Relaxed structures: Pd3Nb2Se8

In Pd3Nb2Se8, every Se atom was replaced by S or Te. Each began in the structure of Pd3Nb2Se8, and the atoms and the lattice relaxed within its symmetry.

Pd3Nb2Se8 (Pbam), relaxed in optB88-vdW (CP2K):
{"group": "Pbam", "cell": {"a": 10.881, "b": 15.448, "c": 3.623}, "sites": [["Nb", "4h", 0.211, 0.1176, 0.5], ["Pd", "2a", 0, 0, 0], ["Pd", "4g", 0.1254, 0.7168, 0], ["Se", "4g", 0.041, 0.1575, 0], ["Se", "4g", 0.23, 0.9925, 0], ["Se", "4h", 0.0493, 0.617, 0.5], ["Se", "4h", 0.2454, 0.2841, 0.5]]}

Pd3Nb2S8 (Pbam), relaxed in r2SCAN (VASP):
{"group": "Pbam", "cell": {"a": 10.617, "b": 14.708, "c": 3.461}, "sites": [["Nb", "4h", 0.1986, 0.122, 0.5], ["Pd", "2a", 0, 0, 0], ["Pd", "4g", 0.1387, 0.7245, 0], ["S", "4g", 0.0332, 0.1565, 0], ["S", "4g", 0.2204, 0.0008, 0], ["S", "4h", 0.0719, 0.6267, 0.5], ["S", "4h", 0.2359, 0.2852, 0.5]]}

Pd3Nb2S8 (Pbam), relaxed in PBEsol (Quantum ESPRESSO):
{"group": "Pbam", "cell": {"a": 10.453, "b": 14.483, "c": 3.425}, "sites": [["Nb", "4h", 0.1979, 0.1217, 0.5], ["Pd", "2a", 0, 0, 0], ["Pd", "4g", 0.1382, 0.7262, 0], ["S", "4g", 0.0322, 0.158, 0], ["S", "4g", 0.2228, 0.9993, 0], ["S", "4h", 0.0697, 0.6268, 0.5], ["S", "4h", 0.2334, 0.2875, 0.5]]}

Pd3Nb2S8 (Pbam), relaxed in optB88-vdW (CP2K):
{"group": "Pbam", "cell": {"a": 10.398, "b": 14.656, "c": 3.481}, "sites": [["Nb", "4h", 0.2125, 0.1157, 0.5], ["Pd", "2a", 0, 0, 0], ["Pd", "4g", 0.1194, 0.7182, 0], ["S", "4g", 0.0459, 0.1569, 0], ["S", "4g", 0.2291, 0.9919, 0], ["S", "4h", 0.05, 0.6176, 0.5], ["S", "4h", 0.2489, 0.7817, 0.5]]}

Pd3Nb2Te8 (Pbam), relaxed in r2SCAN (VASP):
{"group": "Pbam", "cell": {"a": 11.596, "b": 16.441, "c": 3.837}, "sites": [["Nb", "4h", 0.2052, 0.1239, 0.5], ["Pd", "2a", 0, 0, 0], ["Pd", "4g", 0.134, 0.7213, 0], ["Te", "4g", 0.0319, 0.1575, 0], ["Te", "4g", 0.2265, 0.9981, 0], ["Te", "4h", 0.0563, 0.6244, 0.5], ["Te", "4h", 0.2398, 0.2891, 0.5]]}

Pd3Nb2Te8 (Pbam), relaxed in PBEsol (Quantum ESPRESSO):
{"group": "Pbam", "cell": {"a": 11.155, "b": 16.086, "c": 3.789}, "sites": [["Nb", "4h", 0.2164, 0.1192, 0.5], ["Pd", "2a", 0, 0, 0], ["Pd", "4g", 0.1204, 0.716, 0], ["Te", "4g", 0.0409, 0.159, 0], ["Te", "4g", 0.2356, 0.9905, 0], ["Te", "4h", 0.0352, 0.6174, 0.5], ["Te", "4h", 0.2495, 0.2885, 0.5]]}

Pd3Nb2Te8 (Pbam), relaxed in optB88-vdW (CP2K):
{"group": "Pbam", "cell": {"a": 11.567, "b": 16.577, "c": 3.883}, "sites": [["Nb", "4h", 0.2143, 0.1204, 0.5], ["Pd", "2a", 0, 0, 0], ["Pd", "4g", 0.1239, 0.7164, 0], ["Te", "4g", 0.0397, 0.1579, 0], ["Te", "4g", 0.2319, 0.9934, 0], ["Te", "4h", 0.0423, 0.6182, 0.5], ["Te", "4h", 0.2483, 0.287, 0.5]]}

Pd3Nb2S8 (Pbam), held on the lattice of Pd3Nb2Se8, relaxed in r2SCAN (VASP):
{"group": "Pbam", "cell": {"a": 11.017, "b": 15.387, "c": 3.593}, "sites": [["Nb", "4h", 0.1724, 0.1315, 0.5], ["Pd", "2a", 0, 0, 0], ["Pd", "4g", 0.1761, 0.7349, 0], ["S", "4g", 0.0091, 0.1531, 0], ["S", "4g", 0.2097, 0.0197, 0], ["S", "4h", 0.1083, 0.646, 0.5], ["S", "4h", 0.2023, 0.2876, 0.5]]}

Pd3Nb2S8 (Pbam), held on the lattice of Pd3Nb2Se8, relaxed in PBEsol (Quantum ESPRESSO):
{"group": "Pbam", "cell": {"a": 10.772, "b": 15.087, "c": 3.547}, "sites": [["Nb", "4h", 0.1727, 0.1322, 0.5], ["Pd", "2a", 0, 0, 0], ["Pd", "4g", 0.1731, 0.7377, 0], ["S", "4g", 0.0075, 0.1551, 0], ["S", "4g", 0.2135, 0.0192, 0], ["S", "4h", 0.1037, 0.6469, 0.5], ["S", "4h", 0.2017, 0.2911, 0.5]]}

Pd3Nb2S8 (Pbam), held on the lattice of Pd3Nb2Se8, relaxed in optB88-vdW (CP2K):
{"group": "Pbam", "cell": {"a": 10.865, "b": 15.453, "c": 3.623}, "sites": [["Nb", "4h", 0.1816, 0.128, 0.5], ["Pd", "2a", 0, 0, 0], ["Pd", "4g", 0.1633, 0.7313, 0], ["S", "4g", 0.0163, 0.154, 0], ["S", "4g", 0.217, 0.0145, 0], ["S", "4h", 0.0931, 0.6405, 0.5], ["S", "4h", 0.2114, 0.2855, 0.5]]}
